Relaxed structures from a DFT study of Ni on Ga's site in Ga2O3 (C2/m)

They can include metastable forms and reference structures, such as a clean host or a free molecule. Learned potentials proposed many of the starting structures, and made any amorphous part.

A periodic cell (Ga31NiO48, charge -1, atomic moments summing to 1.9 μB), relaxed in r2SCAN:
80
Lattice="7.5168 1.5199 -5.6385 -6.1282 7.5993 -0.0024 4.7396 7.5993 5.6432" pbc="T T T"
O 3.419 6.073 -5.29
Ga 5.344 3.03 -4.593
Ga 5.305 6.072 -4.601
O 7.203 3.035 -4.278
O 1.076 7.61 -4.28
Ga 8.199 4.515 -3.98
Ga 2.074 6.132 -3.975
Ni 2.248 9.123 -3.936
O 4.909 1.523 -3.438
O 4.934 4.561 -3.438
O 4.928 7.603 -3.447
O 2.571 3.049 -2.204
O 2.563 6.086 -2.193
O 8.686 7.602 -2.213
O 2.562 12.162 -2.202
O 2.526 9.123 -2.078
Ga 5.412 4.571 -1.669
Ga -0.7 6.074 -1.681
Ga 5.4 7.604 -1.669
Ga -0.669 9.126 -1.696
Ga 5.401 10.627 -1.672
O 0.302 4.561 -1.373
O 6.415 6.091 -1.387
O 6.413 9.116 -1.381
O 6.411 12.141 -1.38
O 0.28 7.59 -1.347
O 0.279 10.662 -1.346
Ga 2.228 1.506 -1.069
Ga 8.332 6.082 -1.053
Ga 2.206 4.564 -1.041
Ga 2.194 7.605 -1.021
Ga 8.332 9.117 -1.041
Ga 2.193 10.643 -1.026
O 4.088 4.575 -0.351
O -2.016 6.049 -0.366
O -2.004 9.144 -0.372
O 10.212 9.118 -0.366
O 4.09 13.671 -0.365
O 4.098 7.598 -0.327
O 4.098 10.647 -0.333
O -4.038 7.599 0.214
O 8.171 7.597 0.334
O 2.037 3.045 0.352
O 2.031 6.086 0.367
O 2.032 9.121 0.427
O 8.167 10.639 0.355
O 2.033 12.163 0.358
Ga -2.222 7.597 1
Ga -2.213 10.639 1.03
Ga 3.936 12.166 1.043
Ga 3.956 15.214 1.048
Ga 3.922 6.085 1.062
Ga 3.92 9.123 1.074
O -0.305 4.546 1.378
O 5.837 6.078 1.357
O -0.32 7.591 1.388
O 5.84 9.136 1.364
O -0.311 10.642 1.395
O 5.842 12.175 1.382
Ga 6.833 7.607 1.631
Ga 0.682 6.068 1.658
Ga 0.672 9.112 1.684
Ga 6.841 10.659 1.667
Ga 0.7 12.159 1.664
O 3.563 4.556 2.202
O 3.591 7.598 2.232
O -2.586 9.11 2.189
O 3.576 10.657 2.216
O 3.558 13.678 2.196
O 1.16 9.119 3.448
O 1.173 12.149 3.435
O 1.209 15.191 3.379
Ga 4.067 7.598 4.016
Ga 4.045 10.639 3.989
Ga -2.093 12.148 3.973
O 5.056 9.128 4.236
O -1.082 13.659 4.229
Ga 0.804 10.637 4.61
Ga 0.824 13.687 4.578
O 2.699 10.64 5.278

A periodic cell (Ga31NiO48, charge +1, atomic moments summing to 3.7 μB), relaxed in r2SCAN:
80
Lattice="7.5168 1.5199 -5.6385 -6.1282 7.5993 -0.0024 4.7396 7.5993 5.6432" pbc="T T T"
O 3.431 6.084 -5.293
Ga 5.273 3.03 -4.606
Ga 5.324 6.077 -4.6
O 7.246 2.995 -4.259
O 1.118 7.655 -4.27
Ga 8.254 4.563 -3.964
Ga 2.119 6.084 -3.977
Ni 2.151 9.124 -3.961
O 4.936 1.522 -3.441
O 4.974 4.549 -3.444
O 4.956 7.597 -3.441
O 2.561 3.049 -2.213
O 2.567 6.091 -2.205
O 8.695 7.595 -2.201
O 2.533 9.122 -2.213
O 2.57 12.153 -2.195
Ga 5.419 4.559 -1.662
Ga -0.698 6.081 -1.663
Ga 5.43 7.594 -1.663
Ga -0.704 9.118 -1.674
Ga 5.429 10.637 -1.669
O 0.296 4.562 -1.374
O 6.42 6.073 -1.364
O 0.311 7.603 -1.41
O 6.421 9.116 -1.379
O 0.306 10.637 -1.41
O 6.423 12.158 -1.389
Ga 2.211 1.534 -1.063
Ga 8.323 9.12 -1.055
Ga 2.203 4.561 -1.047
Ga 8.327 6.085 -1.037
Ga 2.2 7.578 -1.015
Ga 2.197 10.664 -1.009
O 4.088 4.56 -0.356
O -2.035 6.087 -0.357
O 4.088 7.609 -0.359
O -2.036 9.112 -0.363
O 4.089 10.637 -0.361
O 10.21 9.121 -0.346
O 4.093 13.691 -0.345
O 2.038 3.029 0.348
O -4.098 7.598 0.35
O 2.035 9.121 0.339
O 8.145 10.642 0.344
O 2.036 6.076 0.354
O 8.144 7.601 0.352
O 2.038 12.168 0.362
Ga -2.186 7.597 1.045
Ga 3.927 9.124 1.046
Ga -2.202 10.637 1.039
Ga 3.929 12.171 1.048
Ga 3.885 15.214 1.033
Ga 3.922 6.08 1.052
O -0.292 10.638 1.347
O -0.287 4.542 1.377
O 5.822 6.08 1.397
O -0.282 7.593 1.353
O 5.825 9.128 1.391
O 5.836 12.184 1.366
Ga 0.703 6.069 1.667
Ga 6.817 7.605 1.665
Ga 0.701 9.119 1.658
Ga 6.818 10.652 1.658
Ga 0.696 12.161 1.663
O 3.557 4.556 2.203
O 3.571 7.604 2.211
O -2.569 9.113 2.195
O 3.573 10.646 2.202
O 3.588 13.701 2.201
O 1.18 9.118 3.428
O 1.184 12.154 3.433
O 1.158 15.198 3.443
Ga 4.032 7.598 3.987
Ga 4.033 10.645 3.978
Ga -2.103 12.151 3.972
O 5.023 9.122 4.323
O -1.106 13.671 4.316
Ga 0.811 10.632 4.588
Ga 0.82 13.666 4.581
O 2.706 10.629 5.294

A periodic cell (Ga31NiO48, charge -3), relaxed in r2SCAN:
80
Lattice="7.5168 1.5199 -5.6385 -6.1282 7.5993 -0.0024 4.7396 7.5993 5.6432" pbc="T T T"
O 3.42 6.089 -5.279
Ga 5.281 3.026 -4.582
Ga 5.33 6.053 -4.59
O 7.109 3.024 -4.399
O 1.045 7.633 -4.252
Ga 8.249 4.352 -3.964
Ga 2.077 6.203 -3.963
Ni 2.346 9.302 -3.881
O 4.847 1.512 -3.432
O 4.884 4.564 -3.425
O 4.994 7.582 -3.437
O 2.584 3.056 -2.199
O 2.582 6.094 -2.179
O 8.675 7.584 -2.22
O 2.577 12.153 -2.176
O 2.583 9.128 -2.053
Ga 5.417 4.561 -1.671
Ga -0.707 6.079 -1.679
Ga -0.668 9.121 -1.711
Ga 5.393 7.592 -1.648
Ga 5.407 10.625 -1.646
O 0.31 4.572 -1.367
O 6.417 6.079 -1.369
O 0.288 7.592 -1.355
O 6.411 9.105 -1.361
O 0.305 10.651 -1.392
O 6.41 12.15 -1.357
Ga 2.246 1.511 -1.056
Ga 8.326 9.103 -1.057
Ga 2.218 4.57 -1.035
Ga 8.332 6.075 -1.049
Ga 2.199 7.61 -1.02
Ga 2.213 10.637 -1.008
O -2.012 6.046 -0.351
O -1.982 9.144 -0.371
O 10.178 9.109 -0.378
O 4.083 13.665 -0.358
O 4.107 4.576 -0.336
O 4.103 7.597 -0.296
O 4.116 10.651 -0.297
O -4.034 7.619 0.227
O 2.062 3.047 0.34
O 8.163 7.589 0.334
O 8.144 10.642 0.348
O 2.032 6.079 0.375
O 2.03 9.118 0.442
O 2.034 12.156 0.366
Ga -2.232 7.592 1.025
Ga -2.199 10.641 1.028
Ga 3.92 6.095 1.082
Ga 3.917 9.125 1.101
Ga 3.942 12.174 1.062
Ga 3.961 15.211 1.054
O -0.273 4.446 1.394
O 5.838 6.092 1.374
O -0.31 7.554 1.372
O 5.842 9.146 1.38
O -0.292 10.65 1.369
O 5.845 12.207 1.412
Ga 0.662 6.001 1.65
Ga 6.845 7.618 1.649
Ga 0.651 9.094 1.678
Ga 6.834 10.683 1.679
Ga 0.706 12.169 1.671
O 3.578 4.557 2.21
O -2.476 9.122 2.199
O 3.576 10.662 2.238
O 3.51 13.671 2.208
O 3.591 7.603 2.261
O 1.131 9.12 3.445
O 1.15 12.163 3.445
O 1.212 15.188 3.397
Ga 4.048 10.645 4.019
Ga -2.098 12.153 3.986
Ga 4.07 7.61 4.056
O 5.078 9.136 4.211
O -1.087 13.664 4.247
Ga 0.798 10.649 4.61
Ga 0.815 13.694 4.615
O 2.671 10.656 5.269

A periodic cell (Ga31NiO48, charge -3, atomic moments summing to 1.9 μB), relaxed in r2SCAN:
80
Lattice="7.5168 1.5199 -5.6385 -6.1282 7.5993 -0.0024 4.7396 7.5993 5.6432" pbc="T T T"
O 3.412 6.08 -5.292
Ga 5.327 3.03 -4.592
Ga 5.299 6.071 -4.596
O 7.182 3.041 -4.303
O 1.065 7.619 -4.27
Ga 8.205 4.5 -3.983
Ga 2.071 6.145 -3.974
Ni 2.263 9.167 -3.925
O 4.892 1.521 -3.44
O 4.92 4.559 -3.436
O 4.928 7.602 -3.447
O 2.58 3.051 -2.204
O 2.574 6.091 -2.194
O 8.693 7.597 -2.217
O 2.568 12.149 -2.204
O 2.56 9.119 -2.072
Ga 5.413 4.568 -1.668
Ga -0.707 6.075 -1.683
Ga 5.395 7.602 -1.665
Ga -0.677 9.123 -1.7
Ga 5.4 10.625 -1.668
O 0.307 4.564 -1.376
O 6.422 6.088 -1.39
O 0.287 7.591 -1.36
O 6.42 9.112 -1.382
O 0.292 10.654 -1.368
O 6.416 12.142 -1.376
Ga 2.235 1.508 -1.07
Ga 8.338 6.078 -1.058
Ga 2.213 4.566 -1.045
Ga 2.197 7.603 -1.019
Ga 8.336 9.114 -1.049
Ga 2.2 10.636 -1.022
O -2.016 6.05 -0.358
O -2.001 9.143 -0.369
O 10.211 9.12 -0.363
O 4.091 13.669 -0.36
O 4.095 4.571 -0.344
O 4.101 7.595 -0.314
O 4.102 10.646 -0.321
O -4.041 7.605 0.215
O 2.037 3.041 0.343
O 8.169 7.596 0.327
O 8.161 10.641 0.347
O 2.03 12.16 0.347
O 2.028 6.08 0.36
O 2.026 9.118 0.421
Ga -2.228 7.597 1.006
Ga -2.213 10.64 1.03
Ga 3.931 12.164 1.044
Ga 3.953 15.212 1.047
Ga 3.919 6.087 1.067
Ga 3.914 9.122 1.079
O -0.309 4.533 1.382
O 5.835 6.081 1.364
O -0.323 7.583 1.382
O 5.836 9.138 1.371
O -0.31 10.645 1.387
O 5.834 12.181 1.393
Ga 6.84 7.61 1.632
Ga 0.681 6.057 1.654
Ga 0.668 9.109 1.681
Ga 6.841 10.664 1.667
Ga 0.708 12.161 1.664
O 3.558 4.556 2.201
O 3.583 7.598 2.237
O -2.571 9.113 2.187
O 3.565 10.655 2.219
O 3.536 13.675 2.195
O 1.162 9.12 3.445
O 1.175 12.151 3.438
O 1.215 15.192 3.383
Ga 4.066 7.6 4.021
Ga 4.041 10.641 3.992
Ga -2.095 12.148 3.973
O 5.065 9.131 4.229
O -1.078 13.661 4.231
Ga 0.807 10.639 4.608
Ga 0.826 13.688 4.582
O 2.696 10.645 5.283

A periodic cell (Ga31NiO48, charge -2, atomic moments summing to 1.1 μB), relaxed in r2SCAN:
80
Lattice="7.5168 1.5199 -5.6385 -6.1282 7.5993 -0.0024 4.7396 7.5993 5.6432" pbc="T T T"
O 3.411 6.077 -5.291
Ga 5.325 3.028 -4.594
Ga 5.298 6.068 -4.601
O 7.181 3.039 -4.311
O 1.064 7.616 -4.289
Ga 8.2 4.498 -3.986
Ga 2.063 6.142 -3.978
Ni 2.254 9.16 -3.929
O 4.894 1.518 -3.443
O 4.921 4.558 -3.437
O 4.935 7.599 -3.448
O 2.575 3.048 -2.206
O 2.565 6.087 -2.198
O 8.683 7.593 -2.22
O 2.56 12.146 -2.207
O 2.553 9.116 -2.076
Ga 5.412 4.564 -1.67
Ga -0.709 6.071 -1.686
Ga 5.395 7.597 -1.666
Ga -0.679 9.12 -1.701
Ga 5.402 10.624 -1.668
O 0.302 4.561 -1.377
O 6.416 6.083 -1.39
O 0.282 7.587 -1.367
O 6.413 9.109 -1.381
O 0.287 10.651 -1.369
O 6.411 12.141 -1.375
Ga 2.231 1.506 -1.07
Ga 8.332 6.074 -1.061
Ga 8.33 9.11 -1.05
Ga 2.209 4.563 -1.046
Ga 2.192 7.6 -1.023
Ga 2.196 10.633 -1.024
O -2.019 6.047 -0.363
O -2.003 9.142 -0.371
O 10.204 9.117 -0.372
O 4.085 13.663 -0.369
O 4.091 4.569 -0.349
O 4.097 7.592 -0.321
O 4.099 10.642 -0.328
O -4.038 7.603 0.216
O 2.037 3.039 0.346
O 8.166 7.591 0.328
O 8.16 10.638 0.349
O 2.028 12.156 0.349
O 2.027 6.078 0.361
O 2.025 9.114 0.422
Ga -2.227 7.595 1.005
Ga -2.212 10.638 1.029
Ga 3.929 12.16 1.04
Ga 3.949 15.208 1.043
Ga 3.919 6.085 1.064
Ga 3.914 9.118 1.077
O -0.309 4.532 1.376
O 5.836 6.079 1.358
O -0.32 7.582 1.374
O 5.836 9.135 1.366
O -0.309 10.644 1.383
O 5.832 12.177 1.388
Ga 6.836 7.607 1.633
Ga 0.676 6.055 1.651
Ga 0.665 9.108 1.679
Ga 6.837 10.661 1.666
Ga 0.704 12.159 1.664
O 3.561 4.554 2.2
O 3.584 7.595 2.234
O -2.564 9.111 2.188
O 3.566 10.651 2.216
O 3.538 13.671 2.192
O 1.151 9.116 3.443
O 1.169 12.149 3.436
O 1.211 15.189 3.383
Ga 4.064 7.598 4.02
Ga 4.041 10.638 3.99
Ga -2.096 12.147 3.972
O 5.06 9.127 4.227
O -1.081 13.66 4.225
Ga 0.803 10.637 4.607
Ga 0.821 13.686 4.583
O 2.692 10.643 5.276

A periodic cell (Ga31NiO48, atomic moments summing to 2.8 μB), relaxed in r2SCAN:
80
Lattice="7.5168 1.5199 -5.6385 -6.1282 7.5993 -0.0024 4.7396 7.5993 5.6432" pbc="T T T"
O 3.424 6.08 -5.288
Ga 5.31 3.033 -4.596
Ga 5.315 6.077 -4.597
O 7.218 3.014 -4.259
O 1.09 7.628 -4.266
Ga 8.22 4.536 -3.975
Ga 2.088 6.104 -3.98
Ni 2.145 9.121 -3.962
O 4.92 1.521 -3.438
O 4.958 4.556 -3.438
O 4.952 7.598 -3.437
O 2.565 3.047 -2.205
O 2.562 6.085 -2.205
O 8.693 7.598 -2.205
O 2.541 9.12 -2.191
O 2.564 12.157 -2.202
Ga 5.422 4.559 -1.663
Ga -0.702 6.079 -1.668
Ga 5.429 7.597 -1.662
Ga -0.697 9.12 -1.678
Ga 5.428 10.635 -1.668
O 0.296 4.561 -1.375
O 6.423 6.077 -1.374
O 0.293 7.598 -1.373
O 6.425 9.117 -1.377
O 0.294 10.641 -1.372
O 6.422 12.155 -1.38
Ga 2.208 1.524 -1.049
Ga 2.203 4.562 -1.045
Ga 8.332 6.083 -1.043
Ga 2.197 7.588 -1.034
Ga 8.333 9.121 -1.048
Ga 2.198 10.65 -1.033
O 4.09 4.565 -0.354
O -2.033 6.074 -0.357
O 4.091 7.606 -0.355
O -2.03 9.122 -0.36
O 10.214 9.121 -0.355
O 4.093 10.639 -0.358
O 4.094 13.681 -0.355
O -4.081 7.597 0.331
O 2.035 3.037 0.353
O 2.034 6.08 0.357
O 8.16 7.599 0.351
O 2.035 9.121 0.354
O 8.161 10.643 0.35
O 2.036 12.164 0.357
Ga -2.2 7.595 1.036
Ga 3.928 9.125 1.048
Ga -2.206 10.638 1.038
Ga 3.929 12.166 1.043
Ga 3.921 15.21 1.042
Ga 3.924 6.084 1.051
O -0.294 4.544 1.375
O 5.833 6.087 1.375
O -0.295 7.594 1.375
O 5.837 9.132 1.375
O -0.298 10.643 1.374
O 5.835 12.175 1.373
Ga 0.697 6.068 1.662
Ga 6.831 7.61 1.665
Ga 0.696 9.119 1.66
Ga 6.833 10.655 1.665
Ga 0.7 12.165 1.664
O 3.562 4.559 2.2
O 3.574 7.605 2.209
O -2.569 9.115 2.197
O 3.57 10.647 2.203
O 3.571 13.688 2.201
O 1.175 9.121 3.432
O 1.181 12.156 3.436
O 1.176 15.197 3.437
Ga 4.044 7.598 3.989
Ga 4.04 10.64 3.979
Ga -2.094 12.154 3.971
O 5.038 9.122 4.269
O -1.094 13.671 4.263
Ga 0.813 10.636 4.596
Ga 0.814 13.673 4.594
O 2.706 10.636 5.287

A periodic cell (Ga31NiO48, charge -1, atomic moments summing to 2 μB), relaxed in r2SCAN:
80
Lattice="7.5168 1.5199 -5.6385 -6.1282 7.5993 -0.0024 4.7396 7.5993 5.6432" pbc="T T T"
O 3.412 6.051 -5.294
Ga 5.325 3.04 -4.595
Ga 5.312 6.1 -4.59
O 7.234 3.039 -4.252
O 1.104 7.605 -4.261
Ga 8.232 4.561 -3.968
Ga 2.1 6.085 -3.973
Ga 2.134 9.121 -3.982
O 4.964 1.522 -3.438
O 4.957 4.552 -3.437
O 4.879 7.543 -3.419
O 2.551 3.042 -2.211
O 2.549 6.074 -2.195
O 8.707 7.594 -2.194
O 2.559 9.116 -2.195
O 2.561 12.165 -2.192
Ga 5.43 4.564 -1.663
Ga -0.711 6.079 -1.654
Ga 5.413 7.598 -1.693
Ga -0.705 9.126 -1.658
Ga 5.415 10.628 -1.697
O 0.297 4.559 -1.379
O 6.427 6.083 -1.361
O 0.292 7.601 -1.374
O 6.418 9.113 -1.364
O 0.306 10.646 -1.378
O 6.424 12.144 -1.37
Ga 2.217 1.51 -1.037
Ga 2.203 4.555 -1.039
Ga 8.334 6.083 -1.037
Ga 2.2 7.597 -1.038
Ga 8.332 9.118 -1.048
Ga 2.209 10.637 -1.042
O 4.095 4.57 -0.357
O -2.046 6.01 -0.384
O 4.093 7.601 -0.351
O 10.23 9.115 -0.352
O -2.044 9.188 -0.389
O 4.097 10.64 -0.35
O 4.101 13.679 -0.352
O 2.022 3.059 0.344
O -4.141 7.596 0.294
O 2.038 6.08 0.357
O 8.171 7.598 0.358
O 2.04 9.124 0.36
O 8.167 10.627 0.358
O 2.041 12.16 0.361
Ga 3.927 6.079 1.041
Ni -2.223 7.596 1
Ga 3.929 9.12 1.042
Ga -2.209 10.613 1.043
Ga 3.932 12.16 1.045
Ga 3.937 15.202 1.048
O -0.291 4.555 1.389
O 5.838 6.078 1.373
O -0.272 7.597 1.409
O 5.835 9.118 1.376
O -0.292 10.637 1.374
O 5.837 12.164 1.375
Ga 0.694 6.087 1.667
Ga 6.834 7.599 1.661
Ga 0.693 9.108 1.668
Ga 6.828 10.641 1.66
Ga 0.701 12.154 1.665
O 3.571 4.562 2.197
O 3.577 7.6 2.205
O -2.636 9.168 2.216
O 3.576 10.641 2.206
O 3.58 13.681 2.202
O 1.189 9.121 3.444
O 1.168 12.148 3.435
O 1.19 15.193 3.422
Ga 4.049 7.59 3.981
Ga 4.042 10.637 3.984
Ga -2.088 12.141 3.967
O -1.091 13.662 4.249
O 5.039 9.117 4.255
Ga 0.814 10.633 4.601
Ga 0.825 13.679 4.607
O 2.709 10.625 5.291

A periodic cell (Ga31NiO48, charge +1), relaxed in r2SCAN:
80
Lattice="7.5168 1.5199 -5.6385 -6.1282 7.5993 -0.0024 4.7396 7.5993 5.6432" pbc="T T T"
O 3.432 6.09 -5.294
Ga 5.315 3.039 -4.596
Ga 5.311 6.069 -4.608
O 7.231 3.03 -4.264
O 1.106 7.614 -4.269
Ga 8.214 4.56 -3.976
Ga 2.09 6.084 -3.981
Ga 2.109 9.122 -3.942
O 4.966 7.683 -3.496
O 4.945 1.519 -3.432
O 4.948 4.571 -3.44
O 2.585 3.038 -2.197
O 2.586 6.086 -2.207
O 8.68 7.606 -2.214
O 2.577 9.122 -2.18
O 2.569 12.153 -2.207
Ga 5.416 4.562 -1.663
Ga -0.679 6.085 -1.671
Ga 5.426 7.622 -1.674
Ga -0.687 9.103 -1.673
Ga 5.419 10.607 -1.672
O 0.296 4.559 -1.363
O 6.412 6.092 -1.41
O 0.311 7.596 -1.366
O 6.432 9.116 -1.365
O 0.278 10.636 -1.368
O 6.412 12.135 -1.408
Ga 2.198 1.529 -1.057
Ga 2.209 4.567 -1.043
Ga 8.331 6.083 -1.047
Ga 2.215 7.598 -1.033
Ga 8.338 9.117 -1.035
Ga 2.195 10.641 -1.033
O 4.098 7.598 -0.357
O 4.089 10.631 -0.36
O 4.092 13.681 -0.35
O 4.088 4.552 -0.347
O -2.028 6.147 -0.322
O -2.028 9.048 -0.319
O 10.219 9.119 -0.349
O 2.032 12.158 0.348
O 2.044 3.023 0.357
O 2.023 6.085 0.361
O -4.014 7.596 0.404
O 8.161 7.595 0.356
O 2.019 9.109 0.367
O 8.167 10.645 0.353
Ni -2.204 7.597 0.959
Ga -2.209 10.644 1.042
Ga 3.927 12.158 1.042
Ga 3.925 15.2 1.04
Ga 3.923 6.077 1.057
Ga 3.925 9.119 1.054
O -0.31 4.555 1.364
O 5.833 6.075 1.38
O -0.374 7.596 1.371
O 5.835 9.123 1.39
O -0.312 10.644 1.375
O 5.838 12.163 1.375
Ga 0.675 6.076 1.658
Ga 6.827 7.599 1.668
Ga 0.67 9.119 1.659
Ga 6.836 10.642 1.666
Ga 0.706 12.158 1.663
O -2.552 9.026 2.146
O 3.555 4.543 2.211
O 3.572 7.596 2.206
O 3.571 10.642 2.204
O 3.567 13.682 2.21
O 1.165 9.105 3.424
O 1.194 12.156 3.441
O 1.166 15.196 3.452
Ga 4.033 7.593 3.98
Ga 4.044 10.632 3.975
Ga -2.094 12.151 3.982
O 5.038 9.108 4.289
O -1.092 13.674 4.28
Ga 0.811 10.624 4.588
Ga 0.807 13.665 4.58
O 2.704 10.646 5.28

A periodic cell (Ga31NiO48, charge +1, atomic moments summing to 1.9 μB), relaxed in r2SCAN:
80
Lattice="7.5168 1.5199 -5.6385 -6.1282 7.5993 -0.0024 4.7396 7.5993 5.6432" pbc="T T T"
O 3.422 6.087 -5.287
Ga 5.313 3.041 -4.596
Ga 5.298 6.066 -4.585
O 7.217 3.044 -4.261
O 1.086 7.609 -4.244
Ga 8.212 4.565 -3.974
Ga 2.081 6.084 -3.979
Ga 2.095 9.127 -3.976
O 4.944 1.519 -3.436
O 4.938 4.56 -3.431
O 4.943 7.631 -3.444
O 2.559 3.038 -2.201
O 2.564 6.083 -2.204
O 8.701 7.602 -2.208
O 2.564 9.116 -2.201
O 2.584 12.154 -2.208
Ga 5.422 4.554 -1.661
Ga -0.705 6.093 -1.655
Ga 5.426 7.589 -1.653
Ga -0.707 9.124 -1.671
Ga 5.421 10.606 -1.679
O 0.28 4.57 -1.357
O 6.427 6.074 -1.388
O 6.447 9.102 -1.414
O 0.296 10.636 -1.374
O 6.414 12.131 -1.412
O 0.29 7.608 -1.316
Ga 2.198 1.519 -1.042
Ga 2.2 4.559 -1.045
Ga 8.339 6.078 -1.042
Ga 2.218 7.597 -1.041
Ga 8.357 9.12 -1.038
Ga 2.204 10.64 -1.042
O 4.088 4.558 -0.356
O 4.098 7.595 -0.352
O 4.097 10.627 -0.368
O -2.035 6.144 -0.292
O -2.036 9.114 -0.349
O 10.226 9.122 -0.347
O 4.094 13.676 -0.346
O -4.093 7.601 0.346
O 8.165 7.598 0.35
O 8.165 10.642 0.348
O 2.034 3.035 0.358
O 2.036 6.081 0.354
O 2.039 9.113 0.353
O 2.04 12.154 0.353
Ni -2.192 7.583 0.995
Ga 3.93 9.117 1.047
Ga -2.2 10.635 1.014
Ga 3.927 12.16 1.046
Ga 3.921 15.198 1.044
Ga 3.928 6.069 1.054
O 5.847 9.119 1.34
O -0.312 4.566 1.382
O 5.836 6.076 1.377
O -0.313 7.605 1.377
O -0.299 10.644 1.379
O 5.835 12.161 1.369
Ga 0.712 6.066 1.662
Ga 6.836 7.597 1.667
Ga 0.714 9.14 1.661
Ga 6.836 10.643 1.665
Ga 0.712 12.162 1.671
O -2.552 9.02 2.145
O 3.56 4.53 2.2
O 3.573 7.594 2.201
O 3.572 10.638 2.199
O 3.563 13.684 2.219
O 1.184 9.115 3.43
O 1.172 15.194 3.442
O 1.192 12.169 3.452
Ga 4.037 7.595 3.977
Ga 4.037 10.639 3.977
Ga -2.101 12.142 3.973
O 5.033 9.117 4.261
O -1.107 13.665 4.271
Ga 0.81 10.634 4.594
Ga 0.79 13.684 4.604
O 2.701 10.654 5.288

A periodic cell (Ga31NiO48, charge -3), relaxed in r2SCAN:
80
Lattice="7.5168 1.5199 -5.6385 -6.1282 7.5993 -0.0024 4.7396 7.5993 5.6432" pbc="T T T"
Ga 5.359 6.061 -4.672
Ga 5.419 3.029 -4.582
O 7.331 3.033 -4.25
O 1.199 7.626 -4.266
Ga 2.17 6.094 -3.969
Ga 2.299 9.13 -3.944
Ni 4.691 9.107 -3.635
O 5.005 4.527 -3.458
O 5.068 1.515 -3.435
O 4.688 7.251 -3.388
O 2.544 3.054 -2.255
O 2.468 6.089 -2.165
O 8.773 7.597 -2.195
O 2.512 12.208 -2.151
O 2.285 9.137 -2.075
Ga 5.374 10.491 -1.75
Ga 5.442 4.676 -1.688
Ga 5.378 7.746 -1.732
Ga -0.713 6.077 -1.643
Ga -0.646 9.181 -1.641
O 0.302 4.555 -1.389
O 6.423 6.203 -1.375
O 6.411 12.04 -1.418
O 0.233 7.602 -1.27
O 0.281 10.751 -1.315
O 6.546 9.12 -1.174
Ga 2.29 1.478 -1.075
Ga 2.193 4.547 -1.064
Ga 8.334 6.128 -1.027
Ga 2.15 7.601 -0.97
Ga 8.426 9.119 -1.044
Ga 2.179 10.683 -0.984
O -2.054 5.843 -0.454
O -2.038 9.341 -0.479
O 4.09 4.653 -0.395
O 4.147 13.661 -0.368
O 4.067 7.636 -0.338
O 10.306 9.098 -0.347
O 4.081 10.636 -0.341
O -4.163 7.585 0.137
O 2.013 3.116 0.288
O 8.145 13.576 0.299
O 2.012 6.11 0.388
O 8.256 7.586 0.38
O 2.008 9.141 0.446
O 8.244 10.613 0.383
O 2.05 12.196 0.39
Ga -2.193 10.638 0.941
Ga 3.917 6.104 1.031
Ga 3.976 12.165 1.031
Ga 3.909 9.127 1.061
Ga 4.036 15.198 1.054
O 5.847 6.083 1.335
O 5.882 12.172 1.347
O -0.261 4.548 1.402
O 5.829 9.116 1.406
O -0.308 10.624 1.388
O -0.38 7.59 1.545
Ga 6.853 7.601 1.608
Ga 6.854 10.635 1.617
Ga 0.794 3.046 1.685
Ga 0.651 6.122 1.686
Ga 0.631 9.066 1.706
Ga 0.681 12.145 1.656
O 3.593 4.58 2.156
O 3.61 7.602 2.228
O -2.862 9.445 2.233
O 3.607 10.663 2.207
O 3.667 13.685 2.193
O 1.259 15.168 3.348
O 1.152 12.108 3.409
O 1.247 9.124 3.45
Ga -2.062 12.064 3.924
Ga 4.138 7.557 3.992
Ga 4.075 10.622 3.98
O 5.083 9.111 4.217
O -1.058 13.595 4.202
Ga 0.805 10.606 4.597
Ga 0.879 13.676 4.591
O 2.752 10.571 5.282

A periodic cell (Ga31NiO48, charge -3, atomic moments summing to 2 μB), relaxed in r2SCAN:
80
Lattice="7.5168 1.5199 -5.6385 -6.1282 7.5993 -0.0024 4.7396 7.5993 5.6432" pbc="T T T"
O 3.409 6.053 -5.304
Ga 5.323 3.041 -4.593
Ga 5.307 6.099 -4.588
O 1.103 7.608 -4.254
O 7.231 3.038 -4.247
Ga 8.236 4.561 -3.968
Ga 2.105 6.086 -3.973
Ga 2.144 9.123 -3.98
O 4.955 1.522 -3.437
O 4.947 4.553 -3.436
O 4.866 7.547 -3.423
O 2.562 3.042 -2.211
O 2.557 6.074 -2.194
O 8.718 7.596 -2.197
O 2.568 9.117 -2.191
O 2.568 12.166 -2.192
Ga 5.425 4.565 -1.662
Ga -0.713 6.079 -1.654
Ga 5.409 7.601 -1.696
Ga -0.708 9.126 -1.658
Ga 5.41 10.627 -1.699
O 0.301 4.559 -1.383
O 6.429 6.086 -1.368
O 0.296 7.601 -1.372
O 6.424 9.114 -1.37
O 0.308 10.646 -1.38
O 6.429 12.141 -1.381
Ga 2.223 1.511 -1.042
Ga 2.206 4.555 -1.042
Ga 8.338 6.085 -1.039
Ga 2.204 7.597 -1.038
Ga 8.338 9.119 -1.049
Ga 2.212 10.638 -1.042
O -2.041 6.012 -0.373
O -2.04 9.184 -0.378
O 4.096 4.568 -0.348
O 4.096 7.599 -0.345
O 10.235 9.116 -0.341
O 4.1 10.639 -0.345
O 4.104 13.679 -0.344
O 2.019 3.059 0.335
O -4.142 7.596 0.285
O 8.169 7.598 0.348
O 8.166 10.629 0.349
O 2.032 6.08 0.352
O 2.034 9.123 0.355
O 2.036 12.16 0.353
Ga 3.921 6.077 1.045
Ni -2.228 7.596 0.998
Ga 3.924 9.119 1.045
Ga -2.216 10.613 1.046
Ga 3.928 12.159 1.046
Ga 3.935 15.202 1.05
O -0.299 4.556 1.394
O 5.83 6.077 1.378
O -0.284 7.598 1.42
O 5.83 9.117 1.38
O -0.302 10.636 1.381
O 5.833 12.165 1.378
Ga 0.695 6.087 1.667
Ga 6.837 7.598 1.66
Ga 0.695 9.108 1.668
Ga 6.832 10.641 1.659
Ga 0.703 12.153 1.665
O 3.56 4.558 2.198
O 3.564 7.598 2.205
O -2.653 9.163 2.213
O 3.568 10.641 2.205
O 3.572 13.682 2.204
O 1.202 9.121 3.442
O 1.18 12.148 3.434
O 1.204 15.193 3.422
Ga 4.046 7.589 3.98
Ga 4.04 10.634 3.983
Ga -2.091 12.142 3.969
O 5.047 9.115 4.25
O -1.082 13.662 4.244
Ga 0.819 10.633 4.598
Ga 0.832 13.679 4.602
O 2.714 10.626 5.299
